Relaxed structures: Ga3PSb2

Hydrostatic pressure was applied to Ga3PSb2. The atoms and the lattice relaxed at each pressure.

Ga3PSb2 (P3m1), relaxed in PBE+rVV10L (VASP):
{"group": "P3m1", "cell": {"a": 4.196, "c": 20.8}, "sites": [["Ga", "1a", 0, 0, 0.1673], ["Ga", "1a", 0, 0, 0.5191], ["Ga", "1a", 0, 0, 0.8149], ["Ga", "1c", "2/3", "1/3", 0.3432], ["Ga", "1c", "2/3", "1/3", 0.667], ["Ga", "1c", "2/3", "1/3", 0.9914], ["P", "1a", 0, 0, 0.6337], ["P", "1c", "2/3", "1/3", 0.7826], ["Sb", "1a", 0, 0, 0.2955], ["Sb", "1a", 0, 0, 0.9443], ["Sb", "1c", "2/3", "1/3", 0.1199], ["Sb", "1c", "2/3", "1/3", 0.4709]]}

Ga3PSb2 (P3m1), relaxed in r2SCAN+D3(BJ) (GPAW):
{"group": "P3m1", "cell": {"a": 4.148, "c": 20.536}, "sites": [["Ga", "1a", 0, 0, 0.1671], ["Ga", "1a", 0, 0, 0.5176], ["Ga", "1a", 0, 0, 0.8163], ["Ga", "1c", "2/3", "1/3", 0.3423], ["Ga", "1c", "2/3", "1/3", 0.6672], ["Ga", "1c", "2/3", "1/3", 0.992], ["P", "1a", 0, 0, 0.6332], ["P", "1c", "2/3", "1/3", 0.7834], ["Sb", "1a", 0, 0, 0.2952], ["Sb", "1a", 0, 0, 0.9453], ["Sb", "1c", "2/3", "1/3", 0.1202], ["Sb", "1c", "2/3", "1/3", 0.47]]}

Ga3PSb2 (P3m1), at 1.5 GPa, relaxed in PBE (Quantum ESPRESSO):
{"group": "P3m1", "cell": {"a": 4.177, "c": 20.705}, "sites": [["Ga", "1a", 0, 0, 0.1672], ["Ga", "1a", 0, 0, 0.5193], ["Ga", "1a", 0, 0, 0.8148], ["Ga", "1c", "2/3", "1/3", 0.3433], ["Ga", "1c", "2/3", "1/3", 0.667], ["Ga", "1c", "2/3", "1/3", 0.9913], ["P", "1a", 0, 0, 0.6339], ["P", "1c", "2/3", "1/3", 0.7828], ["Sb", "1a", 0, 0, 0.2954], ["Sb", "1a", 0, 0, 0.9442], ["Sb", "1c", "2/3", "1/3", 0.1197], ["Sb", "1c", "2/3", "1/3", 0.4709]]}

Ga3PSb2 (P3m1), at 1.5 GPa, relaxed in PBE+rVV10L (VASP):
{"group": "P3m1", "cell": {"a": 4.158, "c": 20.637}, "sites": [["Ga", "1a", 0, 0, 0.1674], ["Ga", "1a", 0, 0, 0.5193], ["Ga", "1a", 0, 0, 0.8147], ["Ga", "1c", "2/3", "1/3", 0.3433], ["Ga", "1c", "2/3", "1/3", 0.667], ["Ga", "1c", "2/3", "1/3", 0.9915], ["P", "1a", 0, 0, 0.634], ["P", "1c", "2/3", "1/3", 0.7828], ["Sb", "1a", 0, 0, 0.2953], ["Sb", "1a", 0, 0, 0.944], ["Sb", "1c", "2/3", "1/3", 0.1197], ["Sb", "1c", "2/3", "1/3", 0.4708]]}

Ga3PSb2 (P3m1), at 1.5 GPa, relaxed in r2SCAN+D3(BJ) (GPAW):
{"group": "P3m1", "cell": {"a": 4.116, "c": 20.398}, "sites": [["Ga", "1a", 0, 0, 0.1672], ["Ga", "1a", 0, 0, 0.5177], ["Ga", "1a", 0, 0, 0.8162], ["Ga", "1c", "2/3", "1/3", 0.3424], ["Ga", "1c", "2/3", "1/3", 0.6671], ["Ga", "1c", "2/3", "1/3", 0.9921], ["P", "1a", 0, 0, 0.6334], ["P", "1c", "2/3", "1/3", 0.7835], ["Sb", "1a", 0, 0, 0.2951], ["Sb", "1a", 0, 0, 0.9451], ["Sb", "1c", "2/3", "1/3", 0.1201], ["Sb", "1c", "2/3", "1/3", 0.4699]]}

Ga3PSb2 (P3m1), at 3 GPa, relaxed in PBE (Quantum ESPRESSO):
{"group": "P3m1", "cell": {"a": 4.141, "c": 20.549}, "sites": [["Ga", "1a", 0, 0, 0.1673], ["Ga", "1a", 0, 0, 0.5195], ["Ga", "1a", 0, 0, 0.8147], ["Ga", "1c", "2/3", "1/3", 0.3434], ["Ga", "1c", "2/3", "1/3", 0.667], ["Ga", "1c", "2/3", "1/3", 0.9913], ["P", "1a", 0, 0, 0.6342], ["P", "1c", "2/3", "1/3", 0.7829], ["Sb", "1a", 0, 0, 0.2953], ["Sb", "1a", 0, 0, 0.9439], ["Sb", "1c", "2/3", "1/3", 0.1195], ["Sb", "1c", "2/3", "1/3", 0.4709]]}

Ga3PSb2 (P3m1), at 3 GPa, relaxed in PBE+rVV10L (VASP):
{"group": "P3m1", "cell": {"a": 4.124, "c": 20.491}, "sites": [["Ga", "1a", 0, 0, 0.1675], ["Ga", "1a", 0, 0, 0.5196], ["Ga", "1a", 0, 0, 0.8145], ["Ga", "1c", "2/3", "1/3", 0.3435], ["Ga", "1c", "2/3", "1/3", 0.6669], ["Ga", "1c", "2/3", "1/3", 0.9915], ["P", "1a", 0, 0, 0.6342], ["P", "1c", "2/3", "1/3", 0.7829], ["Sb", "1a", 0, 0, 0.2953], ["Sb", "1a", 0, 0, 0.9437], ["Sb", "1c", "2/3", "1/3", 0.1195], ["Sb", "1c", "2/3", "1/3", 0.4708]]}

Ga3PSb2 (P3m1), at 3 GPa, relaxed in r2SCAN+D3(BJ) (GPAW):
{"group": "P3m1", "cell": {"a": 4.087, "c": 20.275}, "sites": [["Ga", "1a", 0, 0, 0.1673], ["Ga", "1a", 0, 0, 0.5179], ["Ga", "1a", 0, 0, 0.8161], ["Ga", "1c", "2/3", "1/3", 0.3425], ["Ga", "1c", "2/3", "1/3", 0.6671], ["Ga", "1c", "2/3", "1/3", 0.9921], ["P", "1a", 0, 0, 0.6337], ["P", "1c", "2/3", "1/3", 0.7836], ["Sb", "1a", 0, 0, 0.295], ["Sb", "1a", 0, 0, 0.9449], ["Sb", "1c", "2/3", "1/3", 0.1199], ["Sb", "1c", "2/3", "1/3", 0.4699]]}

Ga3PSb2 (P3m1), at 4.5 GPa, relaxed in PBE (Quantum ESPRESSO):
{"group": "P3m1", "cell": {"a": 4.11, "c": 20.417}, "sites": [["Ga", "1a", 0, 0, 0.1675], ["Ga", "1a", 0, 0, 0.5196], ["Ga", "1a", 0, 0, 0.8145], ["Ga", "1c", "2/3", "1/3", 0.3435], ["Ga", "1c", "2/3", "1/3", 0.6669], ["Ga", "1c", "2/3", "1/3", 0.9914], ["P", "1a", 0, 0, 0.6344], ["P", "1c", "2/3", "1/3", 0.783], ["Sb", "1a", 0, 0, 0.2952], ["Sb", "1a", 0, 0, 0.9437], ["Sb", "1c", "2/3", "1/3", 0.1194], ["Sb", "1c", "2/3", "1/3", 0.4708]]}

Ga3PSb2 (P3m1), at 4.5 GPa, relaxed in PBE+rVV10L (VASP):
{"group": "P3m1", "cell": {"a": 4.094, "c": 20.362}, "sites": [["Ga", "1a", 0, 0, 0.1676], ["Ga", "1a", 0, 0, 0.5198], ["Ga", "1a", 0, 0, 0.8143], ["Ga", "1c", "2/3", "1/3", 0.3436], ["Ga", "1c", "2/3", "1/3", 0.6669], ["Ga", "1c", "2/3", "1/3", 0.9915], ["P", "1a", 0, 0, 0.6345], ["P", "1c", "2/3", "1/3", 0.783], ["Sb", "1a", 0, 0, 0.2951], ["Sb", "1a", 0, 0, 0.9434], ["Sb", "1c", "2/3", "1/3", 0.1193], ["Sb", "1c", "2/3", "1/3", 0.4708]]}

Ga3PSb2 (P3m1), at 4.5 GPa, relaxed in r2SCAN+D3(BJ) (GPAW):
{"group": "P3m1", "cell": {"a": 4.061, "c": 20.161}, "sites": [["Ga", "1a", 0, 0, 0.1673], ["Ga", "1a", 0, 0, 0.518], ["Ga", "1a", 0, 0, 0.816], ["Ga", "1c", "2/3", "1/3", 0.3426], ["Ga", "1c", "2/3", "1/3", 0.6671], ["Ga", "1c", "2/3", "1/3", 0.9921], ["P", "1a", 0, 0, 0.6338], ["P", "1c", "2/3", "1/3", 0.7837], ["Sb", "1a", 0, 0, 0.2949], ["Sb", "1a", 0, 0, 0.9447], ["Sb", "1c", "2/3", "1/3", 0.1198], ["Sb", "1c", "2/3", "1/3", 0.4698]]}
